Relaxed structures: Te

The crystal structure of Te was changed from P3121 to R-3m or R-3. The composition was held, and the atoms and the lattice relaxed within each structure's symmetry.

Te (R-3), relaxed in LDA (GPAW) (doubtful: it relaxed to a cell whose proportions differ from the given one's by over 8%):
{"group": "R-3", "cell": {"a": 11.991, "c": 4.559}, "sites": [["Te", "18f", 0.0366, 0.8137, 0.1629]]}
